Orthorhombic TlAlNP from first principles

TlAlNP was built from GaAlNP (Pmc21; itself made from GaN by substitution) by replacing Ga by Tl.

VASP relaxed the cell in r2SCAN, with PBE PAW potentials (N, Al, P, Tl_d), a 520 eV cutoff, Gaussian smearing of 0.1 eV. A copy was also relaxed with PBEsol (VASP) and the machine-learned potential PET-OMAD-S.

Computing times, on virtual CPUs of a shared Intel Xeon server
Method | k-points | One run
r2SCAN (VASP) | 7×4×5 | 3 min on 1 CPU
PBEsol (VASP) | 7×4×5 | 78 s on 1 CPU
SCAN+rVV10 (VASP) | 7×4×5 | 3.9 min on 1 CPU
PET-OMAD-S | n/a | under 1 s on 1 CPU
One run is the wall time to compute the 8-atom cell from scratch, at fixed geometry with those k-points, plus any analysis of its bands, orbitals and charges, which differs between methods.

The formation energy's elemental references include orthorhombic P.

data_TlAlNP
_symmetry_space_group_name_H-M 'Pmc21'
_symmetry_Int_Tables_number 26
_cell_length_a 3.816
_cell_length_b 6.446
_cell_length_c 5.914
_cell_angle_alpha 90
_cell_angle_beta 90
_cell_angle_gamma 90
loop_
_atom_site_label
_atom_site_fract_x
_atom_site_fract_y
_atom_site_fract_z
N1 0.5 0.1158 0.8498
Al1 0.5 0.1229 0.5314
P1 0 0.3058 0.402
Tl1 0 0.7021 0.4669

Al has 2 N at 1.88 and 2 P at 2.37 Å; Tl has 2 N at 2.35 and 2 P at 2.57 to 2.58 Å.

At 0 K, r2SCAN finds no imaginary vibration at the zone centre.

Property | Method and value
Formation energy (eV/atom) | r2SCAN gives −0.294, PBEsol gives −0.211, PET-OMAD-S gives −0.202
Volume per atom (Å³) | r2SCAN gives 18.18, PBEsol gives 18.05, PET-OMAD-S gives 18.02
Bulk modulus (GPa) | PBEsol gives 95, PET-OMAD-S gives 93
Shear modulus (GPa) | PBEsol gives 41, PET-OMAD-S gives 40
Debye temperature from elasticity (K) | PBEsol gives 322, PET-OMAD-S gives 318
Highest TO phonon at Γ (cm⁻¹) | r2SCAN gives 753, PBEsol gives 741, PET-OMAD-S gives 739